Relaxed structures: SrPt2GaGe

One point defect at a time was put into SrPt2GaGe: Sr vacancy; Pt vacancy (4-fold site); Ga interstitial. The perfect cell has 30 atoms. Its lattice was held, and the atoms relaxed.

SrPt2GaGe (P4/nmm), relaxed in r2SCAN:
{"group": "P4/nmm", "origin": 2, "cell": {"a": 4.359, "c": 10.378}, "sites": [["Ga", "2b", 0.25, 0.75, 0.5], ["Ge", "2c", 0.25, 0.25, 0.1259], ["Pt", "2a", 0.25, 0.75, 0], ["Pt", "2c", 0.25, 0.25, 0.3692], ["Sr", "2c", 0.25, 0.25, 0.7502]]}

A neutral Sr vacancy in SrPt2GaGe (P4/nmm), 30-atom cell, relaxed in r2SCAN:
{"group": "Cmm2", "cell": {"a": 6.165, "b": 18.495, "c": 10.378}, "sites": [["Ga", "4c", 0.25, 0.25, 0.4993], ["Ga", "8f", 0.2429, 0.0807, 0.4956], ["Ge", "2a", 0, 0, 0.8782], ["Ge", "2b", 0, 0.5, 0.1291], ["Ge", "4e", 0, 0.1647, 0.1264], ["Ge", "4e", 0, 0.3344, 0.8759], ["Pt", "2a", 0, 0, 0.6355], ["Pt", "2b", 0, 0.5, 0.3689], ["Pt", "4c", 0.25, 0.25, 0.9996], ["Pt", "4e", 0, 0.1666, 0.3678], ["Pt", "4e", 0, 0.3347, 0.6288], ["Pt", "8f", 0.2491, 0.4174, 0.0024], ["Sr", "2b", 0, 0.5, 0.7504], ["Sr", "4e", 0, 0.1668, 0.7501], ["Sr", "4e", 0, 0.3336, 0.25]]}

A neutral Sr vacancy in SrPt2GaGe (P4/nmm), 30-atom cell, relaxed in PBEsol:
{"group": "Cmm2", "cell": {"a": 6.108, "b": 18.324, "c": 10.368}, "sites": [["Ga", "4c", 0.25, 0.25, 0.4996], ["Ga", "8f", 0.2438, 0.081, 0.4959], ["Ge", "2a", 0, 0, 0.8766], ["Ge", "2b", 0, 0.5, 0.1304], ["Ge", "4e", 0, 0.1645, 0.1281], ["Ge", "4e", 0, 0.334, 0.8739], ["Pt", "2a", 0, 0, 0.636], ["Pt", "2b", 0, 0.5, 0.3684], ["Pt", "4c", 0.25, 0.25, 0], ["Pt", "4e", 0, 0.1666, 0.3677], ["Pt", "4e", 0, 0.3347, 0.6298], ["Pt", "8f", 0.2486, 0.4172, 0.0017], ["Sr", "2b", 0, 0.5, 0.7502], ["Sr", "4e", 0, 0.1668, 0.7497], ["Sr", "4e", 0, 0.3334, 0.2502]]}

A neutral Pt vacancy (4-fold site) in SrPt2GaGe (P4/nmm), 30-atom cell, relaxed in r2SCAN:
{"group": "C222", "cell": {"a": 6.165, "b": 18.495, "c": 10.378}, "sites": [["Ga", "2c", 0, 0.5, 0.5], ["Ga", "2d", 0, 0, 0.5], ["Ga", "4h", 0, 0.1612, 0.5], ["Ga", "4h", 0, 0.3399, 0.5], ["Ge", "4k", 0.25, 0.25, 0.864], ["Ge", "8l", 0.2475, 0.0851, 0.1156], ["Pt", "2b", 0, 0.5, 0], ["Pt", "4g", 0, 0.17, 0], ["Pt", "4g", 0, 0.3288, 0], ["Pt", "4k", 0.25, 0.25, 0.619], ["Pt", "8l", 0.2494, 0.0804, 0.3607], ["Sr", "4k", 0.25, 0.25, 0.2583], ["Sr", "8l", 0.2483, 0.0826, 0.7589]]}

A neutral Pt vacancy (4-fold site) in SrPt2GaGe (P4/nmm), 30-atom cell, relaxed in PBEsol:
{"group": "C222", "cell": {"a": 6.108, "b": 18.324, "c": 10.368}, "sites": [["Ga", "2c", 0, 0.5, 0.5], ["Ga", "2d", 0, 0, 0.5], ["Ga", "4h", 0, 0.1615, 0.5], ["Ga", "4h", 0, 0.3396, 0.5], ["Ge", "4k", 0.25, 0.25, 0.8631], ["Ge", "8l", 0.2382, 0.0835, 0.1155], ["Pt", "2b", 0, 0.5, 0], ["Pt", "4g", 0, 0.1732, 0], ["Pt", "4g", 0, 0.3326, 0], ["Pt", "4k", 0.25, 0.25, 0.6205], ["Pt", "8l", 0.2487, 0.0803, 0.3597], ["Sr", "4k", 0.25, 0.25, 0.2577], ["Sr", "8l", 0.2488, 0.4171, 0.7574]]}

A neutral Ga interstitial in SrPt2GaGe (P4/nmm), 30-atom cell, relaxed in r2SCAN:
31
Lattice="4.3594 4.3594 0 -8.7187 4.3594 0 0 0 10.3779" pbc="T T T"
Pt -2.296 6.588 0.023
Pt -4.381 8.673 0.023
Ga -4.856 6.113 0.165
Ge -0.192 2.149 1.361
Ge -0.101 6.418 1.361
Ge -3.908 7.061 2.059
Sr -2.313 4.348 2.542
Sr 2.098 4.297 2.542
Sr -6.275 4.693 2.605
Pt -0.12 2.24 3.777
Pt -0.01 6.489 3.777
Pt -4.411 6.557 4.32
Ga -2.243 2.188 5.145
Ga -0.062 4.366 5.145
Ga -0.048 0.177 5.206
Ga 1.967 2.22 5.225
Ga -4.389 4.217 5.225
Ga -2.073 6.561 5.206
Pt -2.215 4.348 6.499
Pt -6.596 4.373 6.517
Pt 2.098 4.395 6.499
Sr -4.388 6.581 7.574
Sr -0.161 2.212 7.707
Sr -0.038 6.449 7.707
Ge -6.562 4.406 9.025
Ge -2.241 4.436 8.968
Ge 2.186 4.368 8.968
Pt 1.59 2.325 10.089
Pt -4.285 3.84 10.089
Pt -2.217 2.019 10.351
Pt -0.231 4.392 10.351

A neutral Ga interstitial in SrPt2GaGe (P4/nmm), 30-atom cell, relaxed in PBEsol:
31
Lattice="4.319 4.319 0 -8.638 4.319 0 0 0 10.3683" pbc="T T T"
Pt 4.28 4.28 0.022
Pt -2.269 6.509 0.022
Ga -4.808 6.06 0.158
Ge -0.192 2.138 1.377
Ge -0.091 6.356 1.377
Ge -3.847 7.02 2.051
Sr -2.293 4.311 2.549
Sr 2.082 4.255 2.549
Sr -6.2 4.667 2.596
Pt -0.117 2.22 3.774
Pt -0.009 6.432 3.774
Pt -4.371 6.496 4.297
Ga -2.222 2.167 5.144
Ga -0.062 4.326 5.144
Ga -0.046 0.171 5.2
Ga 1.953 2.188 5.223
Ga -4.361 4.182 5.223
Ga -2.059 6.502 5.2
Pt -6.541 4.326 6.532
Pt -2.2 4.311 6.495
Pt 2.082 4.348 6.495
Sr -4.355 6.513 7.568
Sr -0.16 2.188 7.69
Sr -0.041 6.389 7.69
Ge 2.154 4.332 8.946
Ge -2.216 4.383 8.946
Ge -6.508 4.359 9.018
Pt 1.564 2.299 10.079
Pt -4.249 3.793 10.079
Pt -2.188 2.01 10.337
Pt -0.219 4.36 10.337
